Relaxed structures: MoSe2

Superlattices of MoSe2 and NbSe2 were built with (0001) interfaces. Each has n planes of Mo and then n of Nb, and n was varied. Each stands free: its atoms and lattice relaxed, so the two kinds of layer share one in-plane lattice. The two pure crystals are given unstrained, in the same structure.

MoSe2 (R3m), relaxed in LDA (SIESTA):
{"group": "R3m", "cell": {"a": 3.277, "c": 19.01}, "sites": [["Mo", "3a", 0, 0, 0], ["Se", "3a", 0, 0, 0.5784], ["Se", "3a", 0, 0, 0.7549]]}

NbMoSe4 (R3m), 1 + 1 superlattice, relaxed in rev-vdW-DF2 (VASP):
{"group": "R3m", "cell": {"a": 3.381, "c": 38.085}, "sites": [["Mo", "3a", 0, 0, 0.5001], ["Nb", "3a", 0, 0, 0.9998], ["Se", "3a", 0, 0, 0.1236], ["Se", "3a", 0, 0, 0.21], ["Se", "3a", 0, 0, 0.6218], ["Se", "3a", 0, 0, 0.7114]]}

NbMoSe4 (R3m), 1 + 1 superlattice, relaxed in LDA (SIESTA):
{"group": "R3m", "cell": {"a": 3.351, "c": 37.135}, "sites": [["Mo", "3a", 0, 0, 0.4999], ["Nb", "3a", 0, 0, 0.0001], ["Se", "3a", 0, 0, 0.2876], ["Se", "3a", 0, 0, 0.3792], ["Se", "3a", 0, 0, 0.7888], ["Se", "3a", 0, 0, 0.8776]]}

NbMoSe4 (R3m), 2 + 2 superlattice, relaxed in r2SCAN+D3(BJ) (VASP):
{"group": "R3m", "cell": {"a": 3.382, "c": 76.625}, "sites": [["Mo", "3a", 0, 0, 0.4999], ["Mo", "3a", 0, 0, 0.7502], ["Nb", "3a", 0, 0, 0.0002], ["Nb", "3a", 0, 0, 0.2496], ["Se", "3a", 0, 0, 0.0623], ["Se", "3a", 0, 0, 0.1048], ["Se", "3a", 0, 0, 0.3116], ["Se", "3a", 0, 0, 0.3556], ["Se", "3a", 0, 0, 0.561], ["Se", "3a", 0, 0, 0.605], ["Se", "3a", 0, 0, 0.812], ["Se", "3a", 0, 0, 0.8545]]}

NbMoSe4 (R3m), 2 + 2 superlattice, relaxed in rev-vdW-DF2 (VASP):
{"group": "R3m", "cell": {"a": 3.38, "c": 76.399}, "sites": [["Mo", "3a", 0, 0, 0.2499], ["Mo", "3a", 0, 0, 0.5], ["Nb", "3a", 0, 0, 0.7503], ["Nb", "3a", 0, 0, 0.9998], ["Se", "3a", 0, 0, 0.1451], ["Se", "3a", 0, 0, 0.1882], ["Se", "3a", 0, 0, 0.3946], ["Se", "3a", 0, 0, 0.4393], ["Se", "3a", 0, 0, 0.6441], ["Se", "3a", 0, 0, 0.6888], ["Se", "3a", 0, 0, 0.895], ["Se", "3a", 0, 0, 0.9382]]}

NbMoSe4 (P3m1), 3 + 3 superlattice, relaxed in rev-vdW-DF2 (VASP):
{"group": "P3m1", "cell": {"a": 3.379, "c": 38.245}, "sites": [["Mo", "1a", 0, 0, 0.4999], ["Mo", "1b", "1/3", "2/3", 0.6667], ["Mo", "1c", "2/3", "1/3", 0.8332], ["Nb", "1a", 0, 0, 0.9994], ["Nb", "1b", "1/3", "2/3", 0.1668], ["Nb", "1c", "2/3", "1/3", 0.3342], ["Se", "1a", 0, 0, 0.2895], ["Se", "1a", 0, 0, 0.3788], ["Se", "1a", 0, 0, 0.79], ["Se", "1a", 0, 0, 0.8763], ["Se", "1b", "1/3", "2/3", 0.044], ["Se", "1b", "1/3", "2/3", 0.4568], ["Se", "1b", "1/3", "2/3", 0.543], ["Se", "1b", "1/3", "2/3", 0.9546], ["Se", "1c", "2/3", "1/3", 0.122], ["Se", "1c", "2/3", "1/3", 0.2114], ["Se", "1c", "2/3", "1/3", 0.6235], ["Se", "1c", "2/3", "1/3", 0.7098]]}

NbMoSe4 (R3m), 4 + 4 superlattice, relaxed in r2SCAN+D3(BJ) (VASP):
{"group": "R3m", "cell": {"a": 3.381, "c": 153.491}, "sites": [["Mo", "3a", 0, 0, 0.2499], ["Mo", "3a", 0, 0, 0.5001], ["Mo", "3a", 0, 0, 0.6248], ["Mo", "3a", 0, 0, 0.875], ["Nb", "3a", 0, 0, 0.1253], ["Nb", "3a", 0, 0, 0.375], ["Nb", "3a", 0, 0, 0.7502], ["Nb", "3a", 0, 0, 0.9998], ["Se", "3a", 0, 0, 0.0725], ["Se", "3a", 0, 0, 0.0945], ["Se", "3a", 0, 0, 0.1977], ["Se", "3a", 0, 0, 0.2189], ["Se", "3a", 0, 0, 0.3221], ["Se", "3a", 0, 0, 0.3441], ["Se", "3a", 0, 0, 0.4477], ["Se", "3a", 0, 0, 0.4696], ["Se", "3a", 0, 0, 0.5726], ["Se", "3a", 0, 0, 0.5939], ["Se", "3a", 0, 0, 0.6973], ["Se", "3a", 0, 0, 0.7193], ["Se", "3a", 0, 0, 0.8228], ["Se", "3a", 0, 0, 0.844], ["Se", "3a", 0, 0, 0.9475], ["Se", "3a", 0, 0, 0.9687]]}

NbMoSe4 (R3m), 4 + 4 superlattice, relaxed in rev-vdW-DF2 (VASP):
{"group": "R3m", "cell": {"a": 3.379, "c": 153.189}, "sites": [["Mo", "3a", 0, 0, 0.2501], ["Mo", "3a", 0, 0, 0.4999], ["Mo", "3a", 0, 0, 0.625], ["Mo", "3a", 0, 0, 0.875], ["Nb", "3a", 0, 0, 0.1252], ["Nb", "3a", 0, 0, 0.375], ["Nb", "3a", 0, 0, 0.7501], ["Nb", "3a", 0, 0, 0.9999], ["Se", "3a", 0, 0, 0.0722], ["Se", "3a", 0, 0, 0.0945], ["Se", "3a", 0, 0, 0.1975], ["Se", "3a", 0, 0, 0.2191], ["Se", "3a", 0, 0, 0.322], ["Se", "3a", 0, 0, 0.3443], ["Se", "3a", 0, 0, 0.4473], ["Se", "3a", 0, 0, 0.4696], ["Se", "3a", 0, 0, 0.5726], ["Se", "3a", 0, 0, 0.5942], ["Se", "3a", 0, 0, 0.6971], ["Se", "3a", 0, 0, 0.7194], ["Se", "3a", 0, 0, 0.8225], ["Se", "3a", 0, 0, 0.844], ["Se", "3a", 0, 0, 0.9476], ["Se", "3a", 0, 0, 0.9691]]}

NbSe2 (R3m), relaxed in LDA (SIESTA):
{"group": "R3m", "cell": {"a": 3.417, "c": 18.595}, "sites": [["Nb", "3a", 0, 0, 0.9998], ["Se", "3a", 0, 0, 0.2431], ["Se", "3a", 0, 0, 0.4238]]}
